Relaxed structures: YTaO4

Films of YTaO4 with (010) faces were cut to different thicknesses. Each has the bulk's composition, and bare surfaces. Indices refer to the conventional cell of the ordered crystal (C2/c). The in-plane lattice was held at the bulk's, and all atoms relaxed.

YTaO4 (C2/c), relaxed in PBE (GPAW):
{"group": "C2/c", "cell": {"a": 7.008, "b": 11.052, "c": 5.087, "beta": 130.48}, "sites": [["O", "8f", 0.1573, 0.2091, 0.6592], ["O", "8f", 0.2434, 0.0316, 0.2155], ["Ta", "4e", 0, 0.1003, 0.75], ["Y", "4e", 0, 0.3678, 0.25]]}

The (010) surface of YTaO4 (C2/c), 5.5 Å film, relaxed in PBE (GPAW):
12
Lattice="5.3576 -0.0085 0 -0.5032 5.0624 0 0 0 17.8343" pbc="T T F"
O 0.957 2.829 6.555
O 3.646 4.756 6.555
Ta -0.377 3.797 7.429
Y 2.553 1.261 7.563
O 1.003 0.056 8.46
O 4.103 2.467 8.46
O 3.682 0.052 9.375
O 1.424 2.471 9.375
Y -0.126 1.266 10.272
Ta 2.301 3.793 10.405
O 3.635 2.825 11.279
O 0.967 4.76 11.279

The (010) surface of YTaO4 (C2/c), 11.1 Å film, relaxed in PBE (GPAW):
24
Lattice="5.3576 -0.0085 0 -0.5032 5.0624 0 0 0 23.3713" pbc="T T F"
O 0.969 2.869 6.545
O 3.634 4.716 6.545
Ta -0.377 3.797 7.434
Y 2.553 1.261 7.561
O 0.944 0.12 8.441
O 4.162 2.403 8.441
O 1.51 2.593 9.362
O 3.092 4.992 9.362
Y -0.126 1.266 10.221
Ta 2.301 3.793 10.571
O 3.71 2.653 11.319
O 0.893 4.932 11.319
O 3.962 0.122 12.052
O 1.144 2.401 12.052
Ta 2.553 1.261 12.8
Y -0.377 3.797 13.15
O 1.762 0.062 14.009
O 3.344 2.461 14.009
O 0.692 2.651 14.93
O 3.911 4.934 14.93
Y 2.301 3.793 15.81
Ta -0.126 1.266 15.938
O 1.22 0.338 16.826
O 3.886 2.185 16.826

The (010) surface of YTaO4 (C2/c), 16.6 Å film, relaxed in PBE (GPAW):
36
Lattice="5.3576 -0.0085 0 -0.5032 5.0624 0 0 0 28.9083" pbc="T T F"
O 0.968 2.869 6.549
O 3.635 4.716 6.549
Ta -0.377 3.797 7.438
Y 2.553 1.261 7.565
O 0.944 0.12 8.446
O 4.162 2.403 8.446
O 1.512 2.594 9.363
O 3.091 4.991 9.363
Y -0.126 1.266 10.225
Ta 2.301 3.793 10.573
O 3.708 2.655 11.327
O 0.895 4.93 11.327
O 3.972 0.133 12.044
O 1.134 2.389 12.044
Ta 2.553 1.261 12.797
Y -0.377 3.797 13.152
O 1.833 0.005 13.997
O 3.273 2.517 13.997
O 4.512 0.001 14.911
O 0.594 2.522 14.911
Y 2.301 3.793 15.756
Ta -0.126 1.266 16.111
O 1.293 0.138 16.864
O 3.813 2.385 16.864
O 1.029 2.659 17.581
O 3.574 4.926 17.581
Ta -0.377 3.797 18.335
Y 2.553 1.261 18.683
O 4.191 2.59 19.545
O 0.412 4.995 19.545
O 3.623 0.116 20.462
O 1.483 2.407 20.462
Y -0.126 1.266 21.343
Ta 2.301 3.793 21.47
O 3.647 2.865 22.359
O 0.956 4.72 22.359
